Crystal record: BaMgAg2Al (F222)

BaMgAg2Al was derived from BaMgAg2Al (I-4m2) by rearranging the Mg and Al atoms into a pattern of space group F222.

How was it computed?
r2SCAN: meta-GGA DFT (VASP), gave the structure
PBEsol: plane-wave DFT (VASP), relaxed for itself
PET-OMAD-S: machine-learned potential, relaxed for itself

Computing times, on virtual CPUs of a shared Intel Xeon server
Method | k-points | One run
r2SCAN (VASP) | 6×6×6 | 4.9 min on 16 CPUs
PBEsol (VASP) | 6×6×6 | 4.4 min on 8 CPUs
PET-OMAD-S | n/a | under 1 s on 1 CPU
One run is the wall time to compute the 15-atom cell from scratch, at fixed geometry with those k-points, plus any analysis of its bands, orbitals and charges, which differs between methods.

The density of states is a broadened average over interpolated bands, and can be 20% or more from the value at the Fermi level itself.

Where are the atoms?
The crystal is orthorhombic (F222). Its primitive cell in extended XYZ format, in Å:
15
Lattice="-6.3615 0 0 3.1807 6.1292 0 3.1807 0 -9.6438" pbc="T T T"
Mg -1.59 3.065 -1.598
Mg -1.59 3.065 -8.045
Mg -1.59 3.065 -4.822
Al 1.59 3.065 -4.822
Al 1.59 3.065 -1.609
Al 1.59 3.065 -8.035
Ag 3.067 4.619 -3.217
Ag 0 4.621 0
Ag 0.113 4.619 -6.427
Ag -3.181 1.509 0
Ag -3.294 1.51 -6.427
Ag 0.113 1.51 -3.217
Ba 0 0 0
Ba 0 0 -6.43
Ba -3.181 0 -3.213

What does the calculation predict?
Property | Method and value
Formation energy (eV/atom) | r2SCAN gives −0.214, PBEsol gives −0.219, PET-OMAD-S gives −0.197
Volume per atom (Å³) | r2SCAN gives 25.07, PBEsol gives 24.18, PET-OMAD-S gives 24.22
Bulk modulus (GPa) | PET-OMAD-S gives 45
Density of states within 0.4 eV of E_F (states/eV per atom) | r2SCAN gives 0.54, PBEsol gives 0.58

It has no band gap in r2SCAN.

What is known of its stability?
At 0 K, PET-OMAD-S finds a vibration that is very soft or unstable.